Relaxed structures: AgSe2NbO7

In AgSe2NbO7, one Se atom in 8 was replaced by Al, S or Bi. All runs used one cell of 44 atoms, in which the atoms and the lattice relaxed.

AgSe2NbO7 (Cmcm), relaxed in HSE06+D3(BJ):
{"group": "Cmcm", "cell": {"a": 10.632, "b": 7.833, "c": 7.241}, "sites": [["Ag", "4a", 0, 0, 0], ["Nb", "4b", 0, 0.5, 0], ["O", "4c", 0, 0.4187, 0.75], ["O", "8g", 0.1494, 0.0489, 0.25], ["O", "16h", 0.1317, 0.3317, 0.0669], ["Se", "8g", 0.2129, 0.2414, 0.25]]}

Al substituting for Se in AgSe2NbO7 (Cmcm), 1 in 8, spin-polarized, relaxed in r2SCAN+D3(BJ):
44
Lattice="0.1467 -7.4338 0 -5.5177 3.8186 -7.2975 5.371 3.6151 -7.2975" pbc="T T T"
O -0.33 4.319 -12.771
O -1.449 2.145 -11.451
O 1.348 2.493 -11.448
Ag 0.01 0.021 -10.915
Nb -0.185 3.724 -10.94
O 1.212 5.034 -10.474
O -1.584 5.085 -10.505
Se 2.317 -1.757 -9.155
Se 3.2 2.027 -9.186
O -0.261 3.088 -9.155
Se -2.171 -1.588 -9.057
O 1.722 -0.202 -9.115
Se -3.2 2.061 -9.089
O -3.795 3.617 -9.128
O -1.272 -0.171 -8.991
O -1.449 -2.417 -7.761
O 1.394 -2.373 -7.82
O -4.159 1.419 -7.77
O 3.933 1.266 -7.739
Nb 5.333 -0.095 -7.304
Nb -0.102 3.658 -7.277
Ag 0.443 0.028 -7.206
O 1.276 2.487 -6.893
O 4.069 -1.674 -6.793
O -4.023 -1.123 -6.796
O -1.598 2.399 -6.813
O 3.569 -3.915 -5.473
O -3.998 -3.395 -5.473
O -0.031 -3.076 -5.473
Se 3.104 -2.205 -5.473
Se -3.21 -1.919 -5.473
O -1.12 0.215 -5.473
O 1.931 0.299 -5.473
Se -2.204 1.499 -5.473
Al 2.249 2.044 -5.473
O -1.452 -5.035 -4.133
O 1.423 -4.947 -4.053
Nb 0.045 -3.776 -3.67
Ag 0.443 0.028 -3.74
O -1.449 -2.417 -3.185
O 1.394 -2.373 -3.126
O -1.272 -0.171 -1.955
O -0.114 -4.346 -1.791
Ag 0.157 -7.413 -0.031

Al substituting for Se in AgSe2NbO7 (Cmcm), 1 in 8, spin-polarized, relaxed in rVV10:
44
Lattice="0.1162 -7.5203 0 -5.5182 3.8404 -7.3874 5.4021 3.6799 -7.3874" pbc="T T T"
O -0.251 4.369 -12.928
O -1.437 2.183 -11.577
O 1.392 2.497 -11.565
Ag -0.013 -0.001 -11.077
Nb -0.15 3.766 -11.076
O -1.574 5.132 -10.671
O 1.281 5.08 -10.617
Se 2.36 -1.755 -9.264
Se 3.159 2.05 -9.294
O -0.224 3.137 -9.262
Se -2.243 -1.63 -9.175
O 1.683 -0.184 -9.231
Se -3.159 2.085 -9.204
O -3.836 3.656 -9.238
O -1.382 -0.142 -9.143
O 1.434 -2.403 -7.888
O -4.121 1.4 -7.851
O -1.448 -2.415 -7.844
O 3.944 1.291 -7.798
Nb 5.368 -0.074 -7.392
Nb -0.06 3.705 -7.367
Ag 5.389 3.679 -7.392
Ag 0.373 0.021 -7.3
O 1.312 2.497 -6.977
O 4.081 -1.657 -6.892
O -4.01 -1.182 -6.903
O -1.594 2.447 -6.919
O 3.576 -3.953 -5.541
O -3.97 -3.499 -5.541
O -0.024 -3.11 -5.541
Se 3.077 -2.181 -5.541
Se -3.168 -1.98 -5.541
O -1.219 0.2 -5.541
O 1.95 0.273 -5.541
Se -2.267 1.571 -5.541
Al 2.297 2.041 -5.541
O -1.478 -5.073 -4.162
O 1.428 -5.023 -4.104
Ag 0.373 0.021 -3.782
Nb 0.056 -3.815 -3.714
O -1.448 -2.415 -3.237
O 1.434 -2.403 -3.193
O -1.382 -0.142 -1.938
O -0.108 -4.383 -1.819

Al substituting for Se in AgSe2NbO7 (Cmcm), 1 in 8, spin-polarized, relaxed in HSE06+D3(BJ):
44
Lattice="0.1324 -7.4925 0 -5.4538 3.8395 -7.2512 5.3214 3.6531 -7.2512" pbc="T T T"
O -0.289 4.343 -12.69
O -1.416 2.179 -11.385
O 1.362 2.531 -11.378
Nb -0.158 3.75 -10.87
Ag 0.044 0.021 -10.823
O -1.566 5.089 -10.454
O 1.223 5.044 -10.383
Se 2.313 -1.812 -9.078
Se 3.124 1.989 -9.09
O -0.248 3.116 -9.101
O 3.917 3.446 -9.113
O -3.736 3.573 -9.097
Se -2.198 -1.664 -9.039
O 1.718 -0.266 -9.031
O -1.405 -0.207 -9.015
Se -3.14 2.028 -9.05
O 1.41 -2.432 -7.754
O -1.404 -2.425 -7.746
O 3.887 1.249 -7.674
O -4.099 1.391 -7.745
Nb 5.295 -0.09 -7.258
Ag -5.41 3.861 -7.305
Ag 0.429 0.04 -7.154
Nb -0.104 3.697 -7.235
O 1.26 2.51 -6.86
O -3.959 -1.122 -6.75
O -1.591 2.456 -6.766
O 4.038 -1.66 -6.743
O 3.515 -3.89 -5.438
O -3.923 -3.376 -5.438
O -0.029 -3.109 -5.438
Se 3.083 -2.198 -5.438
Se -3.15 -1.907 -5.438
O -1.18 0.268 -5.438
O 1.958 0.368 -5.438
Se -2.215 1.571 -5.438
Al 2.232 2.136 -5.438
O -1.459 -5.037 -4.11
O 1.392 -4.982 -4.017
Ag 0.429 0.04 -3.723
Nb 0.029 -3.795 -3.641
O -1.404 -2.425 -3.131
O 1.41 -2.432 -3.123
O -0.115 -4.377 -1.776

S substituting for Se in AgSe2NbO7 (Cmcm), 1 in 8, relaxed in r2SCAN+D3(BJ):
44
Lattice="-0.018 -7.7674 0 -5.3737 3.8714 -7.2757 5.3916 3.8961 -7.2757" pbc="T T T"
O 0.085 4.514 -12.732
O 1.397 2.515 -11.389
O -1.427 2.61 -11.393
Ag -0.008 -0.028 -10.924
Nb 0.021 3.885 -10.915
O -1.348 5.225 -10.408
O 1.457 5.196 -10.429
Se -2.28 -1.841 -9.109
Se 2.27 -1.835 -9.085
O -1.603 -0.325 -9.085
O 1.541 -0.337 -9.087
Se -3.103 2.037 -9.104
Se 3.111 2.055 -9.08
O 0.048 3.236 -9.081
O -3.833 3.535 -9.102
O 3.789 3.571 -9.104
O -1.426 -2.568 -7.755
O -3.935 1.3 -7.76
O 4.025 1.354 -7.781
O 1.413 -2.569 -7.745
Nb -0.019 -3.876 -7.275
Nb -5.371 -0.011 -7.274
Ag -0.019 0.001 -7.286
Ag 5.383 3.868 -7.265
O -3.995 -1.381 -6.801
O 3.947 -1.261 -6.796
O -1.383 2.534 -6.794
O 1.426 2.557 -6.688
O -3.79 -3.602 -5.457
O 3.849 -3.498 -5.457
O -0.027 -3.227 -5.457
Se -3.119 -2.081 -5.457
Se 3.111 -2.015 -5.457
O -1.571 0.304 -5.457
O 1.538 0.471 -5.457
Se -2.258 1.82 -5.457
S 2.12 1.857 -5.457
O 1.408 -5.21 -4.225
O -1.401 -5.234 -4.119
Nb -0.019 -3.876 -3.639
Ag -0.019 0.001 -3.627
O -1.426 -2.568 -3.159
O 1.413 -2.569 -3.168
O 0.03 -4.532 -1.832

S substituting for Se in AgSe2NbO7 (Cmcm), 1 in 8, relaxed in rVV10:
44
Lattice="-0.0186 -7.8078 0 -5.4291 3.8912 -7.3684 5.4477 3.9166 -7.3684" pbc="T T T"
O 0.088 4.528 -12.895
O 1.417 2.514 -11.508
O -1.447 2.612 -11.512
Ag -0.006 -0.024 -11.061
Nb 0.02 3.906 -11.054
O 1.474 5.244 -10.586
O -1.369 5.265 -10.559
Se -2.33 -1.839 -9.225
Se 2.319 -1.831 -9.2
O -1.634 -0.287 -9.201
O 1.584 -0.292 -9.199
Se -3.111 2.061 -9.221
Se 3.118 2.078 -9.196
O 0.057 3.26 -9.196
O -3.846 3.6 -9.222
O 3.813 3.629 -9.22
O 4.06 1.374 -7.862
O -1.447 -2.572 -7.828
O 1.432 -2.567 -7.817
O -3.974 1.328 -7.835
Nb -0.02 -3.896 -7.366
Nb -5.428 -0.01 -7.367
Ag -0.023 -0.001 -7.38
Ag 5.442 3.893 -7.36
O -4.031 -1.402 -6.913
O 3.983 -1.279 -6.909
O -1.396 2.525 -6.906
O 1.451 2.556 -6.787
O -3.815 -3.661 -5.526
O 3.868 -3.557 -5.526
O -0.031 -3.25 -5.526
Se -3.128 -2.104 -5.526
Se 3.119 -2.041 -5.526
O -1.618 0.258 -5.526
O 1.563 0.438 -5.526
Se -2.308 1.815 -5.526
S 2.158 1.848 -5.526
O 1.433 -5.252 -4.266
O -1.415 -5.283 -4.147
Nb -0.02 -3.896 -3.686
Ag -0.023 -0.001 -3.673
O -1.447 -2.572 -3.225
O 1.432 -2.567 -3.236
O 0.038 -4.548 -1.857

S substituting for Se in AgSe2NbO7 (Cmcm), 1 in 8, relaxed in HSE06+D3(BJ):
44
Lattice="-0.0184 -7.8303 0 -5.3212 3.9023 -7.2262 5.3396 3.928 -7.2262" pbc="T T T"
O 0.081 4.545 -12.646
O -1.412 2.648 -11.319
O 1.392 2.562 -11.316
Ag -0.012 -0.034 -10.854
Nb 0.022 3.918 -10.841
O 1.445 5.221 -10.354
O -1.341 5.241 -10.332
Se -2.273 -1.901 -9.045
Se 2.262 -1.891 -9.022
O -1.623 -0.385 -9.024
O 1.565 -0.391 -9.025
Se -3.059 2.011 -9.044
Se 3.066 2.027 -9.021
O 0.049 3.27 -9.018
O -3.756 3.512 -9.041
O 3.717 3.543 -9.042
O -1.419 -2.611 -7.704
O 1.401 -2.607 -7.696
O -3.895 1.293 -7.712
O 3.98 1.339 -7.734
Nb -0.019 -3.908 -7.225
Nb -5.318 -0.01 -7.225
Ag -0.021 0.001 -7.24
Ag 5.327 3.894 -7.211
O -3.947 -1.366 -6.75
O 3.909 -1.255 -6.746
O -1.376 2.577 -6.745
O 1.414 2.599 -6.642
O -3.719 -3.574 -5.42
O 3.775 -3.474 -5.42
O -0.027 -3.259 -5.42
Se -3.073 -2.055 -5.42
Se 3.069 -1.99 -5.42
O -1.585 0.363 -5.42
O 1.56 0.528 -5.42
Se -2.249 1.876 -5.42
S 2.115 1.913 -5.42
O 1.396 -5.231 -4.198
O -1.394 -5.253 -4.095
Nb -0.019 -3.908 -3.614
Ag -0.021 0.001 -3.599
O -1.419 -2.611 -3.135
O 1.401 -2.607 -3.143
O 0.03 -4.561 -1.821

Bi substituting for Se in AgSe2NbO7 (Cmcm), 1 in 8, spin-polarized, relaxed in r2SCAN+D3(BJ):
44
Lattice="0.0802 -7.777 0 -5.4326 3.9434 -7.3004 5.3524 3.8336 -7.3004" pbc="T T T"
O -0.14 4.561 -12.776
O -1.522 2.616 -11.443
O 1.338 2.564 -11.448
Ag 0.024 0.068 -10.907
Nb -0.043 3.903 -10.931
O 1.348 5.225 -10.454
O -1.46 5.318 -10.484
Se 3.169 2.063 -9.199
O -0.168 3.281 -9.164
O -3.844 3.62 -9.194
Se -2.184 -1.771 -9.052
Se 2.299 -1.838 -9.103
O 1.589 -0.323 -9.057
Se -3.134 2.106 -9.148
O -1.405 -0.27 -9.006
O 1.441 -2.579 -7.8
O -1.399 -2.535 -7.759
O -4.004 1.391 -7.797
O 3.973 1.374 -7.767
Ag 0.083 -0.09 -7.253
Nb 0.014 3.787 -7.265
O 1.312 2.543 -6.952
O -4.014 -1.27 -6.803
O 3.91 -1.327 -6.808
O -1.521 2.58 -6.817
O 3.899 -3.588 -5.475
O -3.831 -3.51 -5.475
O 0.021 -3.274 -5.475
Se 3.096 -2.107 -5.475
Se -3.129 -2.004 -5.475
O 1.336 0.025 -5.475
O -1.49 0.339 -5.475
Bi 2.649 1.673 -5.475
Se -2.304 1.812 -5.475
O -1.441 -5.197 -4.134
O 1.393 -5.234 -3.998
Nb 0.094 -3.99 -3.686
Ag 0.083 -0.09 -3.698
O 1.441 -2.579 -3.15
O -1.399 -2.535 -3.191
O -1.405 -0.27 -1.944
O -0.088 -4.496 -1.787
Ag 0.104 -7.709 -0.043
Nb 0.037 -3.874 -0.02

Bi substituting for Se in AgSe2NbO7 (Cmcm), 1 in 8, spin-polarized, relaxed in rVV10:
44
Lattice="0.0814 -7.8569 0 -5.4706 3.9844 -7.393 5.3892 3.8725 -7.393" pbc="T T T"
O -0.148 4.595 -12.938
O -1.543 2.631 -11.564
O 1.352 2.571 -11.57
Ag 0.014 0.066 -11.052
Nb -0.043 3.936 -11.069
O 1.377 5.264 -10.613
O -1.468 5.386 -10.643
O 3.945 3.637 -9.359
Se -3.122 2.128 -9.259
Se 3.164 2.089 -9.322
O -0.186 3.326 -9.277
O -3.857 3.676 -9.294
Se 2.349 -1.856 -9.224
Se -2.225 -1.783 -9.161
O 1.613 -0.308 -9.188
O -1.444 -0.235 -9.124
O 1.464 -2.603 -7.885
O -4.013 1.392 -7.869
O -1.411 -2.533 -7.829
O 4.002 1.402 -7.84
Nb 0.018 3.825 -7.359
Ag 0.088 -0.084 -7.343
O 1.32 2.552 -7.066
O 3.927 -1.353 -6.919
O -4.037 -1.302 -6.913
O -1.55 2.618 -6.924
O 3.896 -3.654 -5.545
O -3.834 -3.581 -5.545
O 0.036 -3.317 -5.545
Se 3.076 -2.125 -5.545
Se -3.119 -2.038 -5.545
O 1.395 -0.011 -5.545
O -1.517 0.328 -5.545
Bi 2.711 1.708 -5.545
Se -2.352 1.838 -5.545
O -1.469 -5.239 -4.165
O 1.402 -5.304 -4.024
Nb 0.099 -4.032 -3.731
Ag 0.088 -0.084 -3.747
O -1.411 -2.533 -3.261
O 1.464 -2.603 -3.205
O -0.104 -4.531 -1.812
Ag 0.096 -7.791 -0.038
Nb 0.038 -3.921 -0.02

Bi substituting for Se in AgSe2NbO7 (Cmcm), 1 in 8, spin-polarized, relaxed in HSE06+D3(BJ):
44
Lattice="0.0809 -7.8123 0 -5.3791 3.9623 -7.2534 5.2981 3.8499 -7.2534" pbc="T T T"
O -0.157 4.577 -12.694
O -1.492 2.617 -11.374
O 1.349 2.615 -11.379
Nb -0.044 3.92 -10.86
Ag 0.038 0.084 -10.824
O 1.33 5.241 -10.379
O -1.46 5.315 -10.411
O 3.867 3.535 -9.176
O -3.769 3.592 -9.152
Se 3.121 2.036 -9.136
Se -3.086 2.08 -9.091
O -0.167 3.296 -9.111
Se 2.293 -1.883 -9.043
Se -2.177 -1.814 -8.997
O 1.61 -0.37 -8.981
O -1.431 -0.315 -8.958
O -3.968 1.391 -7.755
O -1.375 -2.558 -7.715
O 1.445 -2.619 -7.75
O 3.919 1.353 -7.722
Ag 0.084 -0.087 -7.208
Nb 0.01 3.807 -7.219
O 1.29 2.557 -6.916
O 3.887 -1.346 -6.76
O -3.949 -1.235 -6.754
O -1.52 2.619 -6.769
O 3.814 -3.592 -5.44
O -3.769 -3.462 -5.44
O 0.037 -3.298 -5.44
Se 3.062 -2.101 -5.44
Se -3.074 -1.965 -5.44
O 1.32 0.067 -5.44
O -1.52 0.392 -5.44
Bi 2.625 1.727 -5.44
Se -2.307 1.862 -5.44
O -1.439 -5.193 -4.111
O 1.371 -5.255 -3.964
Nb 0.091 -4.005 -3.661
Ag 0.084 -0.087 -3.672
O -1.375 -2.558 -3.165
O 1.445 -2.619 -3.13
O -0.086 -4.516 -1.769
Ag 0.119 -7.729 -0.057
Nb 0.037 -3.892 -0.02
